Relaxed structures: Te

Films of Te with (10-11) faces were cut to different thicknesses. Each has the bulk's composition, and bare surfaces. The in-plane lattice was held at the bulk's, and all atoms relaxed.

The (10-11) surface of Te (P3221), 5.3 Å film, relaxed in PBEsol (VASP):
5
Lattice="4.3136 0 0 -2.1568 7.0359 0 0 0 16.9168" pbc="T T F"
Te -0.678 3.948 6.606
Te 3.636 1.328 7.282
Te 1.479 5.064 8.458
Te 1.479 1.765 9.635
Te -0.678 6.181 10.311

The (10-11) surface of Te (P3221), 8.4 Å film, relaxed in PBEsol (VASP):
8
Lattice="4.3136 0 0 -2.1568 7.0359 0 0 0 20.0818" pbc="T T F"
Te -0.692 3.896 6.631
Te 3.621 1.288 7.397
Te 1.463 5.125 8.519
Te 1.463 1.997 9.695
Te -0.693 6.16 10.387
Te -0.694 3.032 11.563
Te 1.464 6.869 12.684
Te 1.465 4.262 13.451

The (10-11) surface of Te (P3221), 11.6 Å film, relaxed in PBEsol (VASP):
11
Lattice="4.3136 0 0 -2.1568 7.0359 0 0 0 23.2468" pbc="T T F"
Te -0.7 4.102 6.584
Te 3.613 1.482 7.332
Te 1.456 5.241 8.445
Te 1.457 2.038 9.621
Te -0.7 6.299 10.342
Te -0.7 3.093 11.623
Te 1.457 6.923 12.905
Te 1.457 4.148 13.626
Te 1.456 0.944 14.802
Te -0.7 4.704 15.915
Te 3.613 2.084 16.662

The (10-11) surface of Te (P3221), 14.8 Å film, relaxed in PBEsol (VASP):
14
Lattice="4.3136 0 0 -2.1568 7.0359 0 0 0 26.4118" pbc="T T F"
Te -0.705 3.999 6.705
Te 3.609 1.35 7.421
Te 1.453 5.16 8.534
Te 1.453 1.99 9.701
Te -0.704 6.194 10.446
Te -0.704 3.058 11.58
Te 1.453 6.993 12.862
Te 1.453 4.257 13.55
Te 1.453 1.157 14.831
Te -0.704 5.056 15.966
Te 3.61 2.224 16.711
Te 1.453 6.09 17.878
Te 1.452 2.864 18.991
Te 1.452 0.215 19.706
